Relaxed structures: Mg3CdO4

In Mg3CdO4, a fraction x of the Mg atoms was replaced by Ca. Every composition used one cell of 8 atoms with 3 of these sites, and the atoms and the lattice relaxed.

Mg3CdO4 (Cmmm), relaxed in SG4 (VASP):
{"group": "Cmmm", "cell": {"a": 6.189, "b": 8.722, "c": 3.072}, "sites": [["Cd", "2b", 0, 0.5, 0], ["Mg", "2a", 0, 0, 0], ["Mg", "4f", 0.25, 0.25, 0.5], ["O", "4h", 0.227, 0, 0.5], ["O", "4i", 0, 0.2396, 0]]}

Mg3CdO4 (Cmmm), relaxed in r2SCAN+D3(BJ)-ATM (our DFT code):
{"group": "Cmmm", "cell": {"a": 6.168, "b": 8.693, "c": 3.061}, "sites": [["Cd", "2b", 0, 0.5, 0], ["Mg", "2a", 0, 0, 0], ["Mg", "4f", 0.25, 0.25, 0.5], ["O", "4h", 0.228, 0, 0.5], ["O", "4i", 0, 0.2401, 0]]}

CaMg2CdO4 (Cmmm), relaxed in SG4 (VASP):
{"group": "Cmmm", "cell": {"a": 6.377, "b": 9.069, "c": 3.223}, "sites": [["Ca", "2a", 0, 0, 0], ["Cd", "2b", 0, 0.5, 0], ["Mg", "4f", 0.25, 0.25, 0.5], ["O", "4h", 0.2469, 0, 0.5], ["O", "4i", 0, 0.2485, 0]]}

Ca2MgCdO4 (Cmmm), relaxed in PBEsol (our DFT code):
{"group": "Cmmm", "cell": {"a": 6.557, "b": 9.228, "c": 3.266}, "sites": [["Ca", "4f", 0.25, 0.25, 0.5], ["Cd", "2b", 0, 0.5, 0], ["Mg", "2a", 0, 0, 0], ["O", "4h", 0.2313, 0, 0.5], ["O", "4i", 0, 0.2388, 0]]}

Ca2MgCdO4 (Cmmm), relaxed in SG4 (VASP):
{"group": "Cmmm", "cell": {"a": 6.575, "b": 9.246, "c": 3.272}, "sites": [["Ca", "4f", 0.25, 0.25, 0.5], ["Cd", "2b", 0, 0.5, 0], ["Mg", "2a", 0, 0, 0], ["O", "4h", 0.2296, 0, 0.5], ["O", "4i", 0, 0.2385, 0]]}

Ca2MgCdO4 (Cmmm), relaxed in r2SCAN+D3(BJ)-ATM (our DFT code):
{"group": "Cmmm", "cell": {"a": 6.563, "b": 9.232, "c": 3.266}, "sites": [["Ca", "4f", 0.25, 0.25, 0.5], ["Cd", "2b", 0, 0.5, 0], ["Mg", "2a", 0, 0, 0], ["O", "4h", 0.2313, 0, 0.5], ["O", "4i", 0, 0.2386, 0]]}

Ca3CdO4 (Cmmm), relaxed in r2SCAN (our DFT code):
{"group": "Cmmm", "cell": {"a": 6.716, "b": 9.538, "c": 3.383}, "sites": [["Ca", "2a", 0, 0, 0], ["Ca", "4f", 0.25, 0.25, 0.5], ["Cd", "2b", 0, 0.5, 0], ["O", "4h", 0.2478, 0, 0.5], ["O", "4i", 0, 0.2473, 0]]}

Ca3CdO4 (Cmmm), relaxed in PBEsol (our DFT code):
{"group": "Cmmm", "cell": {"a": 6.673, "b": 9.49, "c": 3.367}, "sites": [["Ca", "2a", 0, 0, 0], ["Ca", "4f", 0.25, 0.25, 0.5], ["Cd", "2b", 0, 0.5, 0], ["O", "4h", 0.2471, 0, 0.5], ["O", "4i", 0, 0.2465, 0]]}

Ca3CdO4 (Cmmm), relaxed in SG4 (VASP):
{"group": "Cmmm", "cell": {"a": 6.697, "b": 9.52, "c": 3.378}, "sites": [["Ca", "2a", 0, 0, 0], ["Ca", "4f", 0.25, 0.25, 0.5], ["Cd", "2b", 0, 0.5, 0], ["O", "4h", 0.2466, 0, 0.5], ["O", "4i", 0, 0.2464, 0]]}

Ca3CdO4 (Cmmm), relaxed in r2SCAN+D3(BJ)-ATM (our DFT code):
{"group": "Cmmm", "cell": {"a": 6.694, "b": 9.507, "c": 3.372}, "sites": [["Ca", "2a", 0, 0, 0], ["Ca", "4f", 0.25, 0.25, 0.5], ["Cd", "2b", 0, 0.5, 0], ["O", "4h", 0.2478, 0, 0.5], ["O", "4i", 0, 0.2473, 0]]}
